Relaxed structures: HfWSi

In HfWSi, one Hf atom in 8 was replaced by K, Ru or Au. All runs used one cell of 24 atoms, in which the atoms and the lattice relaxed.

K substituting for Hf in HfWSi (Pnma), 1 in 8, relaxed in r2SCAN:
24
Lattice="0 -7.0503 0 6.9802 -3.5251 0.0083 0.0098 3.5251 8.2067" pbc="T T T"
W 4.425 -6.169 0.523
W 4.402 -2.644 0.519
Si 1.794 -2.644 1.136
Si 1.787 -6.169 1.156
Hf 6.701 -7.933 1.37
Hf 6.701 -4.404 1.37
Hf 3.202 -4.401 2.714
Hf 3.202 -0.886 2.714
Si 5.347 -6.169 2.939
Si 5.269 -2.644 2.96
W 0.933 -2.644 3.605
W 0.886 0.881 3.605
W 6.098 -7.971 4.585
W 6.098 -4.367 4.585
Si 1.657 -4.393 5.265
Si 1.657 -0.894 5.265
K 3.784 -6.169 5.413
Hf 3.797 -2.644 5.475
Hf 0.274 -2.644 6.857
Hf 0.324 0.881 6.881
Si 5.198 -4.385 7.083
Si 5.198 -0.903 7.083
W 2.574 -4.379 7.741
W 2.574 -0.909 7.741

K substituting for Hf in HfWSi (Pnma), 1 in 8, relaxed in PBEsol:
24
Lattice="0 -6.9981 0 6.9459 -3.4991 0.0085 0.01 3.4991 8.173" pbc="T T T"
W 4.402 -6.123 0.52
W 4.379 -2.624 0.523
Si 1.779 -2.624 1.135
Si 1.777 -6.123 1.151
Hf 6.665 -7.876 1.362
Hf 6.665 -4.371 1.362
Hf 3.184 -4.37 2.706
Hf 3.184 -0.879 2.706
Si 5.312 -6.123 2.927
Si 5.24 -2.624 2.949
W 0.928 -2.624 3.589
W 0.883 0.875 3.583
W 6.068 -7.908 4.572
W 6.068 -4.339 4.572
Si 1.66 -4.366 5.246
Si 1.66 -0.882 5.246
K 3.766 -6.123 5.39
Hf 3.783 -2.624 5.453
Hf 0.28 -2.624 6.829
Hf 0.314 0.875 6.851
Si 5.173 -4.361 7.048
Si 5.173 -0.888 7.048
W 2.564 -4.351 7.704
W 2.564 -0.897 7.704

K substituting for Hf in HfWSi (Pnma), 1 in 8, relaxed in HSE06:
24
Lattice="0 -7.0365 0 6.978 -3.5183 0.0034 0.0041 3.5183 8.2058" pbc="T T T"
W 4.424 -6.157 0.516
W 4.396 -2.639 0.515
Si 1.795 -2.639 1.136
Si 1.79 -6.157 1.156
Hf 6.696 -7.917 1.365
Hf 6.696 -4.397 1.365
Hf 3.202 -4.394 2.716
Hf 3.202 -0.883 2.716
Si 5.346 -6.157 2.94
Si 5.271 -2.639 2.957
W 0.932 -2.639 3.607
W 0.882 0.88 3.603
W 6.096 -7.954 4.577
W 6.096 -4.36 4.577
Si 1.656 -4.393 5.26
Si 1.656 -0.884 5.26
K 3.775 -6.157 5.411
Hf 3.795 -2.639 5.468
Hf 0.271 -2.639 6.851
Hf 0.315 0.88 6.881
Si 5.179 -4.383 7.074
Si 5.179 -0.894 7.074
W 2.567 -4.371 7.742
W 2.567 -0.906 7.742

K substituting for Hf in HfWSi (Pnma), 1 in 8, relaxed in HISS:
24
Lattice="0 -7.0121 0 6.9593 -3.506 0.0025 0.003 3.506 8.1836" pbc="T T T"
W 4.412 -6.136 0.513
W 4.384 -2.63 0.512
Si 1.793 -2.63 1.133
Si 1.787 -6.136 1.153
Hf 6.679 -7.89 1.36
Hf 6.679 -4.381 1.36
Hf 3.195 -4.381 2.709
Hf 3.195 -0.879 2.709
Si 5.334 -6.136 2.93
Si 5.257 -2.63 2.951
W 0.929 -2.63 3.599
W 0.879 0.877 3.595
W 6.079 -7.924 4.563
W 6.079 -4.347 4.563
Si 1.649 -4.382 5.245
Si 1.649 -0.877 5.245
K 3.764 -6.136 5.396
Hf 3.78 -2.63 5.451
Hf 0.269 -2.63 6.831
Hf 0.314 0.877 6.865
Si 5.161 -4.369 7.053
Si 5.161 -0.89 7.053
W 2.559 -4.355 7.722
W 2.559 -0.904 7.722

Ru substituting for Hf in HfWSi (Pnma), 1 in 8, relaxed in r2SCAN:
24
Lattice="0 -6.9173 0 6.9001 -3.4587 -0.0308 -0.0364 3.4587 8.1417" pbc="T T T"
W 4.384 -6.053 0.445
W 4.365 -2.594 0.489
Si 1.79 -6.053 1.138
Si 1.778 -2.594 1.162
Hf 6.63 -7.793 1.317
Hf 6.63 -4.313 1.317
Hf 3.179 -4.346 2.732
Hf 3.179 -0.842 2.732
Si 5.269 -6.053 2.887
Si 5.223 -2.594 2.927
W 0.892 0.865 3.542
W 0.958 -2.594 3.599
W 5.948 -7.752 4.548
W 5.948 -4.354 4.548
Si 1.69 -4.38 5.194
Si 1.69 -0.808 5.194
Hf 3.721 -2.594 5.415
Ru 3.437 -6.053 5.464
Hf 0.335 -2.594 6.757
Hf 0.234 0.865 6.799
Si 5.05 -4.412 6.912
Si 5.05 -0.776 6.912
W 2.492 -4.344 7.65
W 2.492 -0.844 7.65

Ru substituting for Hf in HfWSi (Pnma), 1 in 8, relaxed in PBEsol:
24
Lattice="0 -6.8689 0 6.8741 -3.4345 -0.0304 -0.0359 3.4345 8.1148" pbc="T T T"
W 4.366 -6.01 0.443
W 4.346 -2.576 0.496
Si 1.782 -6.01 1.135
Si 1.767 -2.576 1.163
Hf 6.603 -7.739 1.308
Hf 6.603 -4.282 1.308
Hf 3.164 -4.316 2.727
Hf 3.164 -0.836 2.727
Si 5.24 -6.01 2.869
Si 5.205 -2.576 2.916
W 0.888 0.859 3.527
W 0.951 -2.576 3.586
W 5.925 -7.691 4.536
W 5.925 -4.33 4.536
Si 1.684 -4.35 5.179
Si 1.684 -0.802 5.179
Ru 3.447 -6.01 5.443
Hf 3.709 -2.576 5.396
Hf 0.337 -2.576 6.738
Hf 0.23 0.859 6.779
Si 5.035 -4.383 6.89
Si 5.035 -0.768 6.89
W 2.484 -4.318 7.619
W 2.484 -0.834 7.619

Ru substituting for Hf in HfWSi (Pnma), 1 in 8, relaxed in HSE06:
24
Lattice="0 -6.9122 0 6.8972 -3.4561 -0.0375 -0.0442 3.4561 8.1407" pbc="T T T"
W 4.381 -6.048 0.435
W 4.364 -2.592 0.48
Si 1.794 -6.048 1.139
Si 1.786 -2.592 1.161
Hf 6.629 -7.789 1.309
Hf 6.629 -4.308 1.309
Hf 3.178 -4.346 2.734
Hf 3.178 -0.838 2.734
Si 5.28 -6.048 2.876
Si 5.221 -2.592 2.923
W 0.889 0.864 3.538
W 0.961 -2.592 3.597
W 5.939 -7.744 4.539
W 5.939 -4.353 4.539
Si 1.681 -4.381 5.19
Si 1.681 -0.803 5.19
Hf 3.713 -2.592 5.409
Ru 3.408 -6.048 5.491
Hf 0.333 -2.592 6.75
Hf 0.227 0.864 6.795
Si 5.031 -4.417 6.897
Si 5.031 -0.767 6.897
W 2.482 -4.337 7.652
W 2.482 -0.848 7.652

Ru substituting for Hf in HfWSi (Pnma), 1 in 8, relaxed in HISS:
24
Lattice="0 -6.8935 0 6.8737 -3.4468 -0.0367 -0.0432 3.4468 8.1191" pbc="T T T"
W 4.367 -6.032 0.434
W 4.351 -2.585 0.477
Si 1.79 -6.032 1.135
Si 1.784 -2.585 1.158
Hf 6.608 -7.768 1.307
Hf 6.608 -4.296 1.307
Hf 3.17 -4.335 2.727
Hf 3.17 -0.835 2.727
Si 5.269 -6.032 2.87
Si 5.202 -2.585 2.917
W 0.886 0.862 3.529
W 0.958 -2.585 3.589
W 5.92 -7.724 4.527
W 5.92 -4.339 4.527
Si 1.674 -4.37 5.176
Si 1.674 -0.8 5.176
Hf 3.699 -2.585 5.396
Ru 3.389 -6.032 5.479
Hf 0.33 -2.585 6.732
Hf 0.225 0.862 6.778
Si 5.011 -4.406 6.878
Si 5.011 -0.764 6.878
W 2.474 -4.324 7.634
W 2.474 -0.846 7.634

Au substituting for Hf in HfWSi (Pnma), 1 in 8, relaxed in r2SCAN:
24
Lattice="0 -6.9437 0 6.9316 -3.4719 0.0045 0.0053 3.4719 8.1942" pbc="T T T"
W 4.433 -6.076 0.53
W 4.372 -2.604 0.551
Si 1.807 -6.076 1.136
Si 1.764 -2.604 1.157
Hf 6.664 -7.828 1.392
Hf 6.664 -4.324 1.392
Hf 3.189 -4.331 2.708
Hf 3.189 -0.877 2.708
Si 5.339 -6.076 2.945
Si 5.259 -2.604 3.011
W 0.983 -2.604 3.648
W 0.901 0.868 3.599
W 6.021 -7.792 4.643
W 6.021 -4.359 4.643
Au 3.591 -6.076 4.975
Si 1.679 -4.381 5.281
Si 1.679 -0.827 5.281
Hf 3.769 -2.604 5.499
Hf 0.314 -2.604 6.854
Hf 0.253 0.868 6.904
Si 5.115 -4.405 7.05
Si 5.115 -0.803 7.05
W 2.559 -4.357 7.713
W 2.559 -0.85 7.713

Au substituting for Hf in HfWSi (Pnma), 1 in 8, relaxed in PBEsol:
24
Lattice="0 -6.8826 0 6.9087 -3.4413 0.005 0.0059 3.4413 8.1668" pbc="T T T"
W 4.419 -6.022 0.522
W 4.36 -2.581 0.562
Si 1.804 -6.022 1.127
Si 1.759 -2.581 1.159
Hf 6.643 -7.761 1.382
Hf 6.643 -4.284 1.382
Hf 3.179 -4.299 2.709
Hf 3.179 -0.863 2.709
Si 5.314 -6.022 2.924
Si 5.244 -2.581 3
W 0.978 -2.581 3.631
W 0.9 0.86 3.575
W 5.999 -7.715 4.629
W 5.999 -4.33 4.629
Au 3.587 -6.022 5.012
Si 1.672 -4.346 5.262
Si 1.672 -0.816 5.262
Hf 3.755 -2.581 5.479
Hf 0.324 -2.581 6.832
Hf 0.242 0.86 6.88
Si 5.099 -4.379 7.02
Si 5.099 -0.783 7.02
W 2.553 -4.329 7.677
W 2.553 -0.833 7.677

Au substituting for Hf in HfWSi (Pnma), 1 in 8, relaxed in HSE06:
24
Lattice="0 -6.9405 0 6.9305 -3.4703 -0.0027 -0.0033 3.4703 8.1861" pbc="T T T"
W 4.432 -6.073 0.521
W 4.366 -2.603 0.538
Si 1.808 -6.073 1.133
Si 1.77 -2.603 1.154
Hf 6.662 -7.822 1.381
Hf 6.662 -4.324 1.381
Hf 3.189 -4.334 2.71
Hf 3.189 -0.871 2.71
Si 5.341 -6.073 2.94
Si 5.262 -2.603 2.997
W 0.98 -2.603 3.641
W 0.901 0.868 3.596
W 6.017 -7.793 4.625
W 6.017 -4.353 4.625
Au 3.592 -6.073 5.015
Si 1.668 -4.379 5.271
Si 1.668 -0.827 5.271
Hf 3.762 -2.603 5.482
Hf 0.302 -2.603 6.839
Hf 0.248 0.868 6.897
Si 5.097 -4.404 7.031
Si 5.097 -0.801 7.031
W 2.548 -4.353 7.705
W 2.548 -0.852 7.705

Au substituting for Hf in HfWSi (Pnma), 1 in 8, relaxed in HISS:
24
Lattice="0 -6.927 0 6.9075 -3.4635 -0.0031 -0.0037 3.4635 8.1603" pbc="T T T"
W 4.415 -6.061 0.518
W 4.351 -2.598 0.532
Si 1.801 -6.061 1.133
Si 1.766 -2.598 1.15
Hf 6.641 -7.806 1.377
Hf 6.641 -4.316 1.377
Hf 3.181 -4.326 2.699
Hf 3.181 -0.87 2.699
Si 5.325 -6.061 2.932
Si 5.242 -2.598 2.986
W 0.975 -2.598 3.63
W 0.898 0.866 3.588
W 5.997 -7.779 4.608
W 5.997 -4.343 4.608
Au 3.578 -6.061 5.005
Si 1.661 -4.368 5.253
Si 1.661 -0.827 5.253
Hf 3.749 -2.598 5.463
Hf 0.299 -2.598 6.816
Hf 0.249 0.866 6.874
Si 5.08 -4.392 7.009
Si 5.08 -0.803 7.009
W 2.539 -4.342 7.683
W 2.539 -0.854 7.683
